Relaxed structures: CsCu2Br3

Hydrostatic pressure was applied to CsCu2Br3. The atoms and the lattice relaxed at each pressure.

CsCu2Br3 (Cmcm), relaxed in PBEsol (Quantum ESPRESSO):
{"group": "Cmcm", "cell": {"a": 10.381, "b": 12.669, "c": 5.226}, "sites": [["Br", "4c", 0, 0.1062, 0.25], ["Br", "8g", 0.2185, 0.3726, 0.25], ["Cs", "4c", 0, 0.3065, 0.75], ["Cu", "8e", 0.1662, 0, 0]]}

CsCu2Br3 (Cmcm), relaxed in LDA (VASP):
{"group": "Cmcm", "cell": {"a": 10.16, "b": 11.892, "c": 5.238}, "sites": [["Br", "4c", 0, 0.1141, 0.25], ["Br", "8g", 0.2178, 0.3693, 0.25], ["Cs", "4c", 0, 0.3201, 0.75], ["Cu", "8e", 0.1618, 0, 0]]}

CsCu2Br3 (Cmcm), relaxed in vdW-DF2 (SIESTA) (doubtful: it relaxed to a cell whose proportions differ from the given one's by over 8%):
{"group": "Cmcm", "cell": {"a": 10.547, "b": 12.751, "c": 5.874}, "sites": [["Br", "4c", 0, 0.1116, 0.25], ["Br", "8g", 0.2093, 0.3705, 0.25], ["Cs", "4c", 0, 0.3129, 0.75], ["Cu", "8e", 0.1731, 0, 0]]}

CsCu2Br3 (Cmcm), at 1 GPa, relaxed in PBEsol (Quantum ESPRESSO):
{"group": "Cmcm", "cell": {"a": 9.465, "b": 11.93, "c": 5.557}, "sites": [["Br", "4c", 0, 0.1353, 0.25], ["Br", "8g", 0.2189, 0.3799, 0.25], ["Cs", "4c", 0, 0.3348, 0.75], ["Cu", "8e", 0.1357, 0, 0]]}

CsCu2Br3 (Cmcm), at 1 GPa, relaxed in LDA (VASP):
{"group": "Cmcm", "cell": {"a": 9.355, "b": 11.621, "c": 5.505}, "sites": [["Br", "4c", 0, 0.1362, 0.25], ["Br", "8g", 0.218, 0.3785, 0.25], ["Cs", "4c", 0, 0.3361, 0.75], ["Cu", "8e", 0.1366, 0, 0]]}

CsCu2Br3 (Cmcm), at 2 GPa, relaxed in PBEsol (Quantum ESPRESSO):
{"group": "Cmcm", "cell": {"a": 9.382, "b": 11.668, "c": 5.516}, "sites": [["Br", "4c", 0, 0.1377, 0.25], ["Br", "8g", 0.2174, 0.3771, 0.25], ["Cs", "4c", 0, 0.3379, 0.75], ["Cu", "8e", 0.1371, 0, 0]]}

CsCu2Br3 (Cmcm), at 2 GPa, relaxed in LDA (VASP):
{"group": "Cmcm", "cell": {"a": 9.315, "b": 11.419, "c": 5.46}, "sites": [["Br", "4c", 0, 0.1383, 0.25], ["Br", "8g", 0.2177, 0.3759, 0.25], ["Cs", "4c", 0, 0.3396, 0.75], ["Cu", "8e", 0.1371, 0, 0]]}

CsCu2Br3 (Cmcm), at 2 GPa, relaxed in vdW-DF2 (SIESTA):
{"group": "Cmcm", "cell": {"a": 9.836, "b": 12.161, "c": 5.956}, "sites": [["Br", "4c", 0, 0.1285, 0.25], ["Br", "8g", 0.2097, 0.3717, 0.25], ["Cs", "4c", 0, 0.3318, 0.75], ["Cu", "8e", 0.1576, 0, 0]]}

CsCu2Br3 (Cmcm), at 3 GPa, relaxed in PBEsol (Quantum ESPRESSO):
{"group": "Cmcm", "cell": {"a": 9.352, "b": 11.491, "c": 5.471}, "sites": [["Br", "4c", 0, 0.1398, 0.25], ["Br", "8g", 0.2173, 0.3751, 0.25], ["Cs", "4c", 0, 0.3408, 0.75], ["Cu", "8e", 0.1368, 0, 0]]}

CsCu2Br3 (Cmcm), at 3 GPa, relaxed in LDA (VASP):
{"group": "Cmcm", "cell": {"a": 9.286, "b": 11.256, "c": 5.416}, "sites": [["Br", "4c", 0, 0.14, 0.25], ["Br", "8g", 0.2176, 0.3738, 0.25], ["Cs", "4c", 0, 0.3424, 0.75], ["Cu", "8e", 0.1375, 0, 0]]}

CsCu2Br3 (Cmcm), at 3 GPa, relaxed in vdW-DF2 (SIESTA):
{"group": "Cmcm", "cell": {"a": 9.636, "b": 12.073, "c": 5.915}, "sites": [["Br", "4c", 0, 0.1329, 0.25], ["Br", "8g", 0.2102, 0.3717, 0.25], ["Cs", "4c", 0, 0.3349, 0.75], ["Cu", "8e", 0.1535, 0, 0]]}
